Relaxed structures: UMoB4

In UMoB4, a fraction x of the Mo atoms was replaced by W. Every composition used one cell of 12 atoms with 2 of these sites, and the atoms and the lattice relaxed.

UMoB4 (Cmmm), spin-polarized, relaxed in r2SCAN (VASP) (doubtful):
{"group": "Cmmm", "cell": {"a": 7.339, "b": 9.396, "c": 3.679}, "sites": [["B", "4h", 0.1215, 0.5, 0.5], ["B", "4j", 0, 0.0931, 0.5], ["B", "8q", 0.2248, 0.1586, 0.5], ["Mo", "4g", 0.1787, 0, 0], ["U", "4i", 0, 0.3005, 0]]}

U2MoWB8 (Amm2), spin-polarized, relaxed in LDA (our DFT code) (doubtful):
{"group": "Amm2", "cell": {"a": 3.603, "b": 9.237, "c": 7.244}, "sites": [["B", "2b", 0.5, 0, 0.381], ["B", "2b", 0.5, 0, 0.6197], ["B", "4e", 0.5, 0.0934, 0.9998], ["B", "4e", 0.5, 0.1593, 0.7757], ["B", "4e", 0.5, 0.1597, 0.2241], ["Mo", "2a", 0, 0, 0.8175], ["U", "4d", 0, 0.1989, 0.5004], ["W", "2a", 0, 0, 0.1819]]}

U2MoWB8 (Amm2), spin-polarized, relaxed in r2SCAN (VASP) (doubtful):
{"group": "Amm2", "cell": {"a": 3.667, "b": 9.418, "c": 7.352}, "sites": [["B", "2b", 0.5, 0, 0.3792], ["B", "2b", 0.5, 0, 0.6215], ["B", "4e", 0.5, 0.0932, 0.9998], ["B", "4e", 0.5, 0.1586, 0.7751], ["B", "4e", 0.5, 0.1589, 0.2246], ["Mo", "2a", 0, 0, 0.8215], ["U", "4d", 0, 0.1995, 0.5001], ["W", "2a", 0, 0, 0.1785]]}

UWB4 (Cmmm), spin-polarized, relaxed in LDA (our DFT code) (doubtful):
{"group": "Cmmm", "cell": {"a": 7.258, "b": 9.253, "c": 3.597}, "sites": [["B", "4h", 0.1189, 0.5, 0.5], ["B", "4j", 0, 0.0935, 0.5], ["B", "8q", 0.2241, 0.1597, 0.5], ["U", "4i", 0, 0.3012, 0], ["W", "4g", 0.1822, 0, 0]]}
